Crystal record: WCoNiSi3 (Pmm2)

The starting structure is that of CoSi2 (Fm-3m), with 1/4 of the Si replaced by W and 1/2 of the Co replaced by Ni in one ordered arrangement.

Structure relaxed by r2SCAN in a DFT program. Relaxed separately: the hybrid HSE06, PBEsol and the machine-learned potential MACE-MPA-0.

Computing times, on virtual CPUs of a shared Intel Xeon server
Method | k-points | One run
r2SCAN | 9×9×6 | 2.2 min on 1 CPU
PBEsol | 9×9×6 | 86 s on 1 CPU
r2SCAN (second run) | 9×9×6 | 82 s on 1 CPU
HSE06 | 7×7×5 | 2.4 min on 2 CPUs
MACE-MPA-0 | n/a | under 1 s on 1 CPU
PBEsol+DMFT (w2dynamics) | 10×10×8 | not given
One run is the wall time to compute the 6-atom cell from scratch, at fixed geometry with those k-points, plus any analysis of its bands, orbitals and charges, which differs between methods. DMFT's k-points and times are for primitive cells, which can have fewer atoms, and one run covers its bands and all the iterations of its loop.

The properties listed below are for a state with no moment on Co or Ni. HSE06 tends to make a metal's bands too wide and its moments too large, so a GGA is often nearer to measurement. The density of states is a broadened average over interpolated bands, and can be 20% or more from the value at the Fermi level itself.

The crystal is orthorhombic, Pmm2 (No. 25), with a = 3.821 Å, b = 3.830 Å, c = 5.564 Å. Its sites are Si 1b (0, 1/2, 3/4), 1c (1/2, 0, 0.248), 1c (1/2, 0, 0.756); Co 1a (0, 0, 0.994); Ni 1d (1/2, 1/2, 0.509); W 1b (0, 1/2, 0.243).

Formation energy (eV/atom): r2SCAN gives −0.179, HSE06 gives −0.099, PBEsol gives −0.292, MACE-MPA-0 gives −0.200
Volume per atom (Å³): r2SCAN gives 13.57, HSE06 gives 13.44, PBEsol gives 13.52, MACE-MPA-0 gives 13.79
Bulk modulus (GPa): PBEsol gives 184, MACE-MPA-0 gives 189
Density of states at E_F (states/eV per atom): r2SCAN gives 0.70, HSE06 gives 0.47, PBEsol gives 0.77
Shear modulus (GPa): PBEsol gives 74, MACE-MPA-0 gives 72
Debye temperature from elasticity (K): PBEsol gives 429, MACE-MPA-0 gives 425
Highest phonon at Γ (cm⁻¹): r2SCAN gives 384, HSE06 gives 390, PBEsol gives 378, MACE-MPA-0 gives 320

It has no band gap in r2SCAN, and the states at the Fermi level are mainly W d and Co d. It has none in HSE06 either. Dynamical mean-field theory (PBEsol+DMFT in w2dynamics; U = 7.3 eV and J = 0.88 eV on Co d; U = 8.5 eV and J = 0.93 eV on Ni d) describes the paramagnet at 600 K. Such results depend on U and J. The paramagnet is a Fermi liquid. It has a mass enhancement of 1.1 and no large unscreened d moment.

At 0 K, r2SCAN finds no imaginary vibration at the zone centre.